Computed properties of TaSb4 (C2/c)

TaSb4 was modelled from VP4 (C2/c) by replacing P by Sb, then replacing V by Ta.

How was it computed?
The geometry is from PBEsol (our DFT code, 420 eV cutoff) under symmetry constraints. Values from the hybrid HSE06 (our DFT code), the machine-learned potential PET-OMat-S and r2SCAN (our DFT code) follow a separate relaxation.

Computing times, on virtual CPUs of a shared AMD EPYC server
Method | k-points | One run
PBEsol (our DFT code) | 6×6×5 | 65 s on 1 CPU
r2SCAN (our DFT code) | 6×6×5 | 59 s on 1 CPU
rMS-RPBEl (VASP) | 6×6×5 | not given
HSE06 (our DFT code) | 6×6×5 | 96 s on 8 CPUs
HISS (our DFT code) | 6×6×5 | 73 s on 8 CPUs
PET-OMat-S | n/a | under 1 s on 1 CPU
One run is the wall time to compute the 10-atom cell from scratch, at fixed geometry with those k-points, plus any analysis of its bands, orbitals and charges, which differs between methods.

HSE06 tends to make a metal's bands too wide and its moments too large, so a GGA is often nearer to measurement. The density of states is a broadened average over interpolated bands, and can be 20% or more from the value at the Fermi level itself.

Where are the atoms?
data_TaSb4
_symmetry_space_group_name_H-M 'C2/c'
_symmetry_Int_Tables_number 15
_cell_length_a 6.451
_cell_length_b 13.21
_cell_length_c 6.825
_cell_angle_alpha 90
_cell_angle_beta 109.32
_cell_angle_gamma 90
loop_
_atom_site_label
_atom_site_fract_x
_atom_site_fract_y
_atom_site_fract_z
Sb1 0.2616 0.0885 0.1644
Sb2 0.2334 0.293 0.3049
Ta1 0 0.0545 0.75

What does the calculation predict?
Formation energy (eV/atom): PBEsol gives 0.143, HSE06 gives 0.097, PET-OMat-S gives 0.148, r2SCAN gives 0.113
Volume per atom (Å³): PBEsol gives 27.44, HSE06 gives 27.72, PET-OMat-S gives 28.89, r2SCAN gives 28.30
Bulk modulus (GPa): PET-OMat-S gives 55
Density of states at E_F (states/eV per atom): PBEsol gives 0.46, HSE06 gives 0.36, r2SCAN gives 0.44
Highest phonon at Γ (cm⁻¹): PBEsol gives 203, PET-OMat-S gives 186, r2SCAN gives 198

It has no band gap in PBEsol, and the states at the Fermi level are mainly Ta d and Sb p. It has none in HSE06 or HISS either.

What is known of its stability?
At 0 K, PBEsol finds almost no stiffness against one strain. In PBEsol it is unstable against its elements.